Computed properties of Ti2NbTe6 (C2/m)

Ti2NbTe6 was built from Hf2NbTe6 (C2/m) by replacing Hf by Ti.

How was it computed?
We optimised the atoms and lattice with plane-wave r2SCAN+D3(BJ) in our DFT code, keeping the symmetry. We then ran LDA (VASP) on the result. For comparison we relaxed it with the hybrid HSE06+D3(BJ) (our DFT code) and rVV10 (our DFT code).

Computing times, on virtual CPUs of a shared AMD EPYC server
Method | k-points | One run
r2SCAN+D3(BJ) (our DFT code) | 8×4×8 | 2 min on 1 CPU
rVV10 (our DFT code) | 8×4×8 | 94 s on 1 CPU
LDA (VASP) | 8×4×8 | not given
HSE06+D3(BJ) (our DFT code) | 8×4×8 | 70 s on 12 CPUs
One run is the wall time to compute the 9-atom cell from scratch, at fixed geometry with those k-points, plus any analysis of its bands, orbitals and charges, which differs between methods.

HSE06+D3(BJ) (our DFT code): In tests on layered crystals, this functional made a layer's own lattice about 1% too small, and put the layers about 3% too close. HSE06+D3(BJ) tends to make a metal's bands too wide and its moments too large, so a GGA is often nearer to measurement. The density of states is a broadened average over interpolated bands, and can be 20% or more from the value at the Fermi level itself.

Where are the atoms?
data_Ti2NbTe6
_symmetry_space_group_name_H-M 'C2/m'
_symmetry_Int_Tables_number 12
_cell_length_a 17.51
_cell_length_b 3.727
_cell_length_c 8.155
_cell_angle_alpha 90
_cell_angle_beta 110.24
_cell_angle_gamma 90
loop_
_atom_site_label
_atom_site_fract_x
_atom_site_fract_y
_atom_site_fract_z
Nb1 0 0 0
Te1 0.1689 0 0.084
Te2 0.1666 0 0.5817
Te3 0.4995 0 0.2555
Ti1 0.6659 0 0.3311

What does the calculation predict?
Property | r2SCAN+D3(BJ) | HSE06+D3(BJ) | rVV10 | LDA
Formation energy (eV/atom) | −0.702 | −0.692 | −0.532 | n/a
Volume per atom (Å³) | 27.74 | 25.04 | 28.66 | n/a
Bulk modulus (GPa) | 31 | n/a | 32 | n/a
Density of states within 0.4 eV of E_F (states/eV per atom) | 0.54 | 0.42 | 0.63 | 0.62
Shear modulus (GPa) | 17 | n/a | 14 | n/a

It has no band gap in r2SCAN+D3(BJ), and the states at the Fermi level are mainly Ti d, Nb d and Te p. It has none in HSE06+D3(BJ) either.

What is known of its stability?
At 0 K, rVV10 finds no imaginary vibration at the zone centre.